Relaxed structures: Ag2PdPbO4

Hydrostatic pressure was applied to Ag2PdPbO4. The atoms and the lattice relaxed at each pressure.

Ag2PdPbO4 (I-4m2), unstable to distortion according to a learned potential, relaxed in PBEsol (Quantum ESPRESSO):
{"group": "I-4m2", "cell": {"a": 4.531, "c": 10.442}, "sites": [["Ag", "2b", 0, 0, 0.5], ["Ag", "2d", 0, 0.5, 0.75], ["O", "4e", 0, 0, 0.239], ["O", "4f", 0, 0.5, 0.059], ["Pb", "2a", 0, 0, 0], ["Pd", "2c", 0, 0.5, 0.25]]}

Ag2PdPbO4 (I-4m2), at 1.5 GPa, relaxed in PBEsol (Quantum ESPRESSO):
{"group": "I-4m2", "cell": {"a": 4.54, "c": 10.231}, "sites": [["Ag", "2b", 0, 0, 0.5], ["Ag", "2d", 0, 0.5, 0.75], ["O", "4e", 0, 0, 0.2389], ["O", "4f", 0, 0.5, 0.0547], ["Pb", "2a", 0, 0, 0], ["Pd", "2c", 0, 0.5, 0.25]]}

Ag2PdPbO4 (I-4m2), at 3 GPa, relaxed in PBEsol (Quantum ESPRESSO):
{"group": "I-4m2", "cell": {"a": 4.544, "c": 10.067}, "sites": [["Ag", "2b", 0, 0, 0.5], ["Ag", "2d", 0, 0.5, 0.75], ["O", "4e", 0, 0, 0.2392], ["O", "4f", 0, 0.5, 0.0512], ["Pb", "2a", 0, 0, 0], ["Pd", "2c", 0, 0.5, 0.25]]}

Ag2PdPbO4 (I-4m2), at 4.5 GPa, relaxed in PBEsol (Quantum ESPRESSO):
{"group": "I-4m2", "cell": {"a": 4.543, "c": 9.948}, "sites": [["Ag", "2b", 0, 0, 0.5], ["Ag", "2d", 0, 0.5, 0.75], ["O", "4e", 0, 0, 0.2397], ["O", "4f", 0, 0.5, 0.0487], ["Pb", "2a", 0, 0, 0], ["Pd", "2c", 0, 0.5, 0.25]]}
